Relaxed structures: MgV2O4

In MgV2O4, one Mg atom in 4 was replaced by Cu or Ag. All runs used one cell of 28 atoms, in which the atoms and the lattice relaxed.

MgV2O4 (started in I41/amd), spin-polarized, not the ground state, relaxed in PBEsol:
{"group": "Fd-3m", "origin": 2, "cell": {"a": 8.344}, "sites": [["Mg", "8a", 0.125, 0.125, 0.125], ["O", "32e", 0.0097, 0.0097, 0.7403], ["V", "16d", 0, 0, 0.5]]}

Cu substituting for Mg in MgV2O4 (I41/amd), 1 in 4, spin-polarized, not the ground state, relaxed in r2SCAN:
{"group": "P-4m2", "cell": {"a": 5.917, "c": 8.388}, "sites": [["Cu", "1c", 0.5, 0.5, 0.5], ["Mg", "1a", 0, 0, 0], ["Mg", "2g", 0, 0.5, 0.7465], ["O", "4j", 0, 0.2286, 0.6149], ["O", "4j", 0, 0.2705, 0.1338], ["O", "4k", 0.2282, 0.5, 0.3609], ["O", "4k", 0.2682, 0.5, 0.8851], ["V", "4j", 0, 0.2537, 0.3752], ["V", "4k", 0.2516, 0.5, 0.1256]]}

Cu substituting for Mg in MgV2O4 (I41/amd), 1 in 4, spin-polarized, not the ground state, relaxed in PBEsol:
{"group": "C222", "cell": {"a": 8.31, "b": 8.31, "c": 8.347}, "sites": [["Cu", "2c", 0, 0.5, 0.5], ["Mg", "2a", 0, 0, 0], ["Mg", "4k", 0.25, 0.25, 0.2545], ["O", "8l", 0.1139, 0.1139, 0.3848], ["O", "8l", 0.1169, 0.3831, 0.1146], ["O", "8l", 0.135, 0.365, 0.638], ["O", "8l", 0.136, 0.136, 0.865], ["V", "8l", 0.1229, 0.3771, 0.874], ["V", "8l", 0.1275, 0.1275, 0.6235]]}

Ag substituting for Mg in MgV2O4 (I41/amd), 1 in 4, spin-polarized, not the ground state, relaxed in r2SCAN:
{"group": "P-4m2", "cell": {"a": 5.97, "c": 8.472}, "sites": [["Ag", "1c", 0.5, 0.5, 0.5], ["Mg", "1a", 0, 0, 0], ["Mg", "2g", 0, 0.5, 0.7446], ["O", "4j", 0, 0.2303, 0.613], ["O", "4j", 0, 0.2696, 0.1288], ["O", "4k", 0.2099, 0.5, 0.3451], ["O", "4k", 0.2705, 0.5, 0.8815], ["V", "4j", 0, 0.2475, 0.3703], ["V", "4k", 0.2483, 0.5, 0.116]]}

Ag substituting for Mg in MgV2O4 (I41/amd), 1 in 4, spin-polarized, not the ground state, relaxed in PBEsol:
{"group": "P-4m2", "cell": {"a": 5.925, "c": 8.446}, "sites": [["Ag", "1c", 0.5, 0.5, 0.5], ["Mg", "1a", 0, 0, 0], ["Mg", "2g", 0, 0.5, 0.7442], ["O", "4j", 0, 0.2333, 0.6118], ["O", "4j", 0, 0.2697, 0.1314], ["O", "4k", 0.2086, 0.5, 0.3461], ["O", "4k", 0.2686, 0.5, 0.8813], ["V", "4j", 0, 0.2441, 0.3713], ["V", "4k", 0.2505, 0.5, 0.1168]]}

Ag substituting for Mg in MgV2O4 (I41/amd), 1 in 4, spin-polarized, not the ground state, relaxed in HSE06:
{"group": "P-4m2", "cell": {"a": 5.976, "c": 8.561}, "sites": [["Ag", "1c", 0.5, 0.5, 0.5], ["Mg", "1a", 0, 0, 0], ["Mg", "2g", 0, 0.5, 0.7438], ["O", "4j", 0, 0.2258, 0.6132], ["O", "4j", 0, 0.2739, 0.1236], ["O", "4k", 0.2119, 0.5, 0.3392], ["O", "4k", 0.2712, 0.5, 0.8849], ["V", "4j", 0, 0.249, 0.3669], ["V", "4k", 0.2467, 0.5, 0.1161]]}
